Tetragonal CsMnF4 from first principles

The starting structure is Materials Project mp-554411.

VASP relaxed the atoms and the lattice in PBE+U, with PBE PAW potentials (F, Mn_pv, Cs_sv), a 520 eV cutoff, Gaussian smearing of 0.05 eV, U = 3.9 eV on Mn d and 3×3×4 k-points along the computed cell's own vectors. r2SCAN was run once at that geometry, with no U, from the same starting spins. The spins are collinear and spin–orbit coupling is left out, so no moment has an orbital part. An atom's moment is the part within a sphere round it, so the atoms' moments needn't add up to the cell's. In a test, such moments on V to Ni lay typically 0.2 to 0.4 μB from measured ordered moments. In a test, a search of spin orders like the one below ended with antiparallel spins for three in four known antiferromagnets, and with parallel ones for seven in eight ferromagnets.

Computing times, on virtual CPUs of a shared Intel Xeon server
Method | k-points | Work | Runs | Total CPU time
PBE+U (VASP) | 3×3×4 | 1 cell of 24 atoms, relaxed | 4 | 2.9 h
r2SCAN (VASP) | 3×3×4 | 1 cell of 24 atoms, fixed geometry | 1 | 79 min
A total includes any relaxation, mostly from another method's geometry, and further runs for band edges, spin states, other properties or references, whose cells and meshes can differ.

The PBE+U formation energy is against the pure elements, each relaxed by the same method but with no U on Mn. It includes the fitted corrections of Wang et al. (2021) that the Materials Project uses: −0.462 eV for each F and −1.668 eV for each Mn. In a test on known compounds, such values lay typically 0.05 eV per atom from measured enthalpies, and over 0.18 in one case of ten. It doesn't show whether the crystal is stable against other compounds.

The crystal is tetragonal, P4/n (No. 85, origin choice 1), with a = 8.113 Å, c = 6.476 Å. These and the sites are of the conventional cell, and the computed one has 24 atoms.

Element | Site | Position | Spin moment in PBE+U (μB) | Spin moment in r2SCAN (μB)
F | 8g | 0.0183, 0.2469, 0.0539 | 0.02 | 0.04
F | 8g | 0.2865, 0.2247, 0.2823 | 0.00 | 0.01
Mn | 4d | 1/4, 1/4, 0 | 3.87 | 3.79
Cs | 2c | 0, 1/2, 0.4463 | 0.00 | 0.00
Cs | 2b | 0, 0, 1/2 | 0.00 | 0.00

Property | Method and value
Net spin moment of the 24-atom cell | PBE+U gives 16.00 μB, r2SCAN gives 16.00 μB
Formation energy | PBE+U gives −2.967 eV/atom
Volume | PBE+U gives 17.76 Å³ per atom

In PBE+U the state given has parallel spins, and a gap at the computed k-points. Its spins started with sizes of 5 μB on Mn. The crystal was first relaxed from a start with parallel spins, and two other patterns of signs were then tried at that geometry. The first state is the one given. The nearest other had antiparallel spins that don't cancel, with a net moment of 8.00 μB for this cell, and lay 18 meV per atom of Mn above it. An order that wasn't tried may lie lower. The relaxation kept the symmetry of the atoms and their starting spins. Any distortions of under 0.02 Å were then averaged out.

The measured lattice constant a is 7.9148 Å at 24 K (quoted by Morón et al., 1993; one of 2 reports), while PBE+U gives 8.113 Å. The measured lattice constant c is 6.3069 Å at 24 K (quoted by Morón et al., 1993; one of 2 reports), while PBE+U gives 6.476 Å. The measured magnetic order is ferromagnetic (quoted by Morón et al., 1996). The measured ordered moment of Mn is 4 μB at 2 K (quoted by Morón et al., 1993; it includes the orbital moment), while PBE+U gives 3.87 μB.